Relaxed structures: Ba2STe

In Ba2STe, every Ba atom was replaced by Ca or Sr. Each began in the structure of Ba2STe, and the atoms and the lattice relaxed within its symmetry.

Ba2STe (R-3m), relaxed in LDA (Quantum ESPRESSO):
{"group": "R-3m", "cell": {"a": 4.635, "c": 22.903}, "sites": [["Ba", "6c", 0, 0, 0.2422], ["S", "3b", 0, 0, 0.5], ["Te", "3a", 0, 0, 0]]}

Ba2STe (R-3m), relaxed in PBEsol+D3(BJ) (SIESTA):
{"group": "R-3m", "cell": {"a": 4.63, "c": 22.858}, "sites": [["Ba", "6c", 0, 0, 0.2422], ["S", "3b", 0, 0, 0.5], ["Te", "3a", 0, 0, 0]]}

Ca2STe (R-3m), relaxed in r2SCAN (VASP):
{"group": "R-3m", "cell": {"a": 4.263, "c": 21.072}, "sites": [["Ca", "6c", 0, 0, 0.2417], ["S", "3b", 0, 0, 0.5], ["Te", "3a", 0, 0, 0]]}

Ca2STe (R-3m), relaxed in PBEsol (VASP):
{"group": "R-3m", "cell": {"a": 4.205, "c": 20.824}, "sites": [["Ca", "6c", 0, 0, 0.2414], ["S", "3b", 0, 0, 0.5], ["Te", "3a", 0, 0, 0]]}

Ca2STe (R-3m), relaxed in LDA (Quantum ESPRESSO):
{"group": "R-3m", "cell": {"a": 4.147, "c": 20.516}, "sites": [["Ca", "6c", 0, 0, 0.2413], ["S", "3b", 0, 0, 0.5], ["Te", "3a", 0, 0, 0]]}

Ca2STe (R-3m), relaxed in HSE06 (VASP):
{"group": "R-3m", "cell": {"a": 4.258, "c": 21.073}, "sites": [["Ca", "6c", 0, 0, 0.2417], ["S", "3b", 0, 0, 0.5], ["Te", "3a", 0, 0, 0]]}

Ca2STe (R-3m), relaxed in PBEsol+D3(BJ) (SIESTA):
{"group": "R-3m", "cell": {"a": 4.155, "c": 20.569}, "sites": [["Ca", "6c", 0, 0, 0.2412], ["S", "3b", 0, 0, 0.5], ["Te", "3a", 0, 0, 0]]}

Sr2STe (R-3m), relaxed in r2SCAN (VASP):
{"group": "R-3m", "cell": {"a": 4.497, "c": 22.221}, "sites": [["S", "3b", 0, 0, 0.5], ["Sr", "6c", 0, 0, 0.2422], ["Te", "3a", 0, 0, 0]]}

Sr2STe (R-3m), relaxed in LDA (Quantum ESPRESSO):
{"group": "R-3m", "cell": {"a": 4.378, "c": 21.652}, "sites": [["S", "3b", 0, 0, 0.5], ["Sr", "6c", 0, 0, 0.2419], ["Te", "3a", 0, 0, 0]]}

Sr2STe (R-3m), relaxed in HSE06 (VASP):
{"group": "R-3m", "cell": {"a": 4.487, "c": 22.204}, "sites": [["S", "3b", 0, 0, 0.5], ["Sr", "6c", 0, 0, 0.2422], ["Te", "3a", 0, 0, 0]]}

Sr2STe (R-3m), relaxed in PBEsol+D3(BJ) (SIESTA):
{"group": "R-3m", "cell": {"a": 4.386, "c": 21.668}, "sites": [["S", "3b", 0, 0, 0.5], ["Sr", "6c", 0, 0, 0.2419], ["Te", "3a", 0, 0, 0]]}

Sr2STe (R-3m), held on the lattice of Ba2STe, relaxed in r2SCAN (VASP):
{"group": "R-3m", "cell": {"a": 4.751, "c": 23.454}, "sites": [["S", "3b", 0, 0, 0.5], ["Sr", "6c", 0, 0, 0.243], ["Te", "3a", 0, 0, 0]]}

Sr2STe (R-3m), held on the lattice of Ba2STe, relaxed in PBEsol (VASP):
{"group": "R-3m", "cell": {"a": 4.673, "c": 23.115}, "sites": [["S", "3b", 0, 0, 0.5], ["Sr", "6c", 0, 0, 0.2427], ["Te", "3a", 0, 0, 0]]}

Sr2STe (R-3m), held on the lattice of Ba2STe, relaxed in LDA (Quantum ESPRESSO):
{"group": "R-3m", "cell": {"a": 4.635, "c": 22.903}, "sites": [["S", "3b", 0, 0, 0.5], ["Sr", "6c", 0, 0, 0.2427], ["Te", "3a", 0, 0, 0]]}

Sr2STe (R-3m), held on the lattice of Ba2STe, relaxed in HSE06 (VASP):
{"group": "R-3m", "cell": {"a": 4.734, "c": 23.414}, "sites": [["S", "3b", 0, 0, 0.5], ["Sr", "6c", 0, 0, 0.243], ["Te", "3a", 0, 0, 0]]}

Sr2STe (R-3m), held on the lattice of Ba2STe, relaxed in PBEsol+D3(BJ) (SIESTA):
{"group": "R-3m", "cell": {"a": 4.63, "c": 22.858}, "sites": [["S", "3b", 0, 0, 0.5], ["Sr", "6c", 0, 0, 0.2426], ["Te", "3a", 0, 0, 0]]}
